Tetragonal Zn2V2SiO7 from first principles

The starting structure is that of Be2Dy2SiO7 (P-421m), with Dy replaced by V, and Be replaced by Zn.

Method
VASP relaxed the atoms and the lattice in PBE+U, with PBE PAW potentials (O, Si, V_pv, Zn), a 520 eV cutoff, Gaussian smearing of 0.05 eV, U = 3.25 eV on V d and 3×3×5 k-points along the computed cell's own vectors. r2SCAN was run once at that geometry, with no U, from the same starting spins. The spins are collinear and spin–orbit coupling is left out, so no moment has an orbital part. An atom's moment is the part within a sphere round it, so the atoms' moments needn't add up to the cell's. In a test, such moments on V to Ni lay typically 0.2 to 0.4 μB from measured ordered moments. In a test, a search of spin orders like the one below ended with antiparallel spins for three in four known antiferromagnets, and with parallel ones for seven in eight ferromagnets.

Computing times, on virtual CPUs of a shared server
Method | k-points | Work | Runs | Total CPU time
PBE+U (VASP) | 3×3×5 | 1 cell of 24 atoms, relaxed | 8 | 2.1 h
r2SCAN (VASP) | 3×3×5 | 1 cell of 24 atoms, fixed geometry | 1 | 51 min
A total includes any relaxation, mostly from another method's geometry, and further runs for band edges, spin states, other properties or references, whose cells and meshes can differ.

A machine-learned potential finds that the relaxed structure, once disturbed, distorts and gains about 127 meV per atom or more. The PBE+U formation energy is against the pure elements, each relaxed by the same method but with no U on V. It includes the fitted corrections of Wang et al. (2021) that the Materials Project uses: −0.687 eV for each O and −1.700 eV for each V. In a test on known compounds, such values lay typically 0.05 eV per atom from measured enthalpies, and over 0.18 in one case of ten. It doesn't show whether the crystal is stable against other compounds.

Structure
The crystal is tetragonal (P-421m). Its 24-atom cell in POSCAR format:
Zn2V2SiO7
1.0
7.7911 0 0
0 7.7911 0
0 0 5.258
O Si V Zn
14 2 4 4
Direct
0 0.5 0.3344
0.5 0 0.6656
0.6177 0.8823 0.2581
0.3823 0.1177 0.2581
0.1177 0.6177 0.7419
0.8823 0.3823 0.7419
0.1329 0.8869 0.1831
0.8671 0.1131 0.1831
0.1131 0.1329 0.8169
0.3671 0.3869 0.8169
0.8869 0.8671 0.8169
0.6329 0.6131 0.8169
0.3869 0.6329 0.1831
0.6131 0.3671 0.1831
0 0 0
0.5 0.5 0
0.1242 0.3758 0.6415
0.8758 0.6242 0.6415
0.6242 0.1242 0.3585
0.3758 0.8758 0.3585
0.6377 0.8623 0.8971
0.3623 0.1377 0.8971
0.1377 0.6377 0.1029
0.8623 0.3623 0.1029

Spin moments in μB, in the same order of atoms:
PBE+U: 0.00 0.00 0.00 0.00 0.00 0.00 0.01 −0.01 −0.01 −0.01 0.01 0.01 0.01 −0.01 0.00 0.00 1.88 −1.88 1.88 −1.88 0.00 0.00 0.00 0.00
r2SCAN: 0.00 0.00 0.00 0.00 0.00 0.00 0.01 −0.01 −0.01 −0.01 0.01 0.01 0.01 −0.01 0.00 0.00 1.80 −1.80 1.80 −1.80 0.00 0.00 0.00 0.00

Results
Property | Method and value
Net spin moment of the 24-atom cell | PBE+U gives 0.00 μB, r2SCAN gives 0.00 μB
Formation energy | PBE+U gives −2.231 eV/atom
Volume | PBE+U gives 13.30 Å³ per atom

In PBE+U the state given has antiparallel spins that cancel, and a gap at the computed k-points. Its spins started with sizes of 3 μB on V. The crystal was first relaxed from a start with parallel spins, and two other patterns of signs were then tried at that geometry. The lower lay 6 meV per atom of V below the first state, so it was relaxed in its turn and is the one given. The first had parallel spins, with a net moment of 8.00 μB for this cell. So small a difference leaves the true order open. The relaxation kept the symmetry of the atoms and their starting spins. Any distortions of under 0.02 Å were then averaged out.